Relaxed structures: ZrAg

Films of ZrAg with (001) faces were cut to different thicknesses. Each has the bulk's composition, and bare surfaces. The in-plane lattice was held at the bulk's, and all atoms relaxed.

The (001) surface of ZrAg (P4/nmm), 6.5 Å film, relaxed in PBEsol (VASP):
4
Lattice="3.4453 0 0 0 3.4453 0 0 0 17.6433" pbc="T T F"
Zr 1.723 0 6.556
Ag 0 1.723 8.108
Ag 1.723 0 9.535
Zr 0 1.723 11.088

The (001) surface of ZrAg (P4/nmm), 6.5 Å film, relaxed in LDA (SIESTA):
4
Lattice="3.4122 0 0 0 3.4122 0 0 0 17.6433" pbc="T T F"
Zr 1.706 0 6.55
Ag 0 1.706 8.109
Ag 1.706 0 9.534
Zr 0 1.706 11.093

The (001) surface of ZrAg (P4/nmm), 13.1 Å film, relaxed in PBEsol (VASP):
8
Lattice="3.4453 0 0 0 3.4453 0 0 0 24.1729" pbc="T T F"
Zr 1.723 0 6.591
Ag 0 1.723 8.1
Ag 1.723 0 9.551
Zr 0 1.723 11.146
Zr 1.723 0 13.027
Ag 0 1.723 14.622
Ag 1.723 0 16.073
Zr 0 1.723 17.582

The (001) surface of ZrAg (P4/nmm), 13.1 Å film, relaxed in LDA (SIESTA):
8
Lattice="3.4122 0 0 0 3.4122 0 0 0 24.1729" pbc="T T F"
Zr 1.706 0 6.606
Ag 0 1.706 8.123
Ag 1.706 0 9.57
Zr 0 1.706 11.156
Zr 1.706 0 13.017
Ag 0 1.706 14.602
Ag 1.706 0 16.05
Zr 0 1.706 17.567

The (001) surface of ZrAg (P4/nmm), 19.6 Å film, relaxed in PBEsol (VASP):
12
Lattice="3.4453 0 0 0 3.4453 0 0 0 30.7026" pbc="T T F"
Zr 1.723 0 6.59
Ag 0 1.723 8.098
Ag 1.723 0 9.554
Zr 0 1.723 11.149
Zr 1.723 0 13.037
Ag 0 1.723 14.616
Ag 1.723 0 16.087
Zr 0 1.723 17.665
Zr 1.723 0 19.553
Ag 0 1.723 21.149
Ag 1.723 0 22.605
Zr 0 1.723 24.113

The (001) surface of ZrAg (P4/nmm), 19.6 Å film, relaxed in LDA (SIESTA):
12
Lattice="3.4122 0 0 0 3.4122 0 0 0 30.7026" pbc="T T F"
Zr 1.706 0 6.623
Ag 0 1.706 8.139
Ag 1.706 0 9.59
Zr 0 1.706 11.175
Zr 1.706 0 13.046
Ag 0 1.706 14.617
Ag 1.706 0 16.085
Zr 0 1.706 17.657
Zr 1.706 0 19.527
Ag 0 1.706 21.113
Ag 1.706 0 22.563
Zr 0 1.706 24.08
